Computed properties of Hf2PtGa (Pmmm)

This crystal was built from Mn2PtGa (Pmmm; itself made from MnGa by substitution) by replacing Mn by Hf.

Method
PBEsol: plane-wave DFT (VASP), gave the structure
MACE-MPA-0: machine-learned potential, relaxed for itself

Computing times, on virtual CPUs of a shared Intel Xeon server
Method | k-points | One run
PBEsol (VASP) | 8×8×7 | 2.1 min on 2 CPUs
r2SCAN (VASP) | 8×8×7 | 7 min on 2 CPUs
MACE-MPA-0 | n/a | under 1 s on 1 CPU
One run is the wall time to compute the 8-atom cell from scratch, at fixed geometry with those k-points, plus any analysis of its bands, orbitals and charges, which differs between methods.

The density of states is a broadened average over interpolated bands, and can be 20% or more from the value at the Fermi level itself.

Structure
The crystal is orthorhombic (Pmmm). Its 8-atom cell in extended XYZ format, in Å:
8
Lattice="-3.8589 0 -3.039 3.8589 0 -3.039 0 -5.9657 0" pbc="T T T"
Hf -1.929 -4.467 -1.52
Hf -1.929 -1.499 -1.52
Hf 1.929 -4.467 -1.52
Hf 1.929 -1.499 -1.52
Ga 0 0 0
Ga 0 0 -3.039
Pt 0 -2.983 0
Pt 0 -2.983 -3.039

Properties
Formation energy (eV/atom): PBEsol gives −0.699, MACE-MPA-0 gives −0.680
Volume per atom (Å³): PBEsol gives 17.49, MACE-MPA-0 gives 18.20
Bulk modulus (GPa): MACE-MPA-0 gives 140
Density of states within 0.4 eV of E_F (states/eV per atom): PBEsol gives 0.83

It has no band gap in PBEsol.

Stability
At 0 K, MACE-MPA-0 finds it unstable, with imaginary vibration in a supercell of 64 atoms (down to 38i cm⁻¹).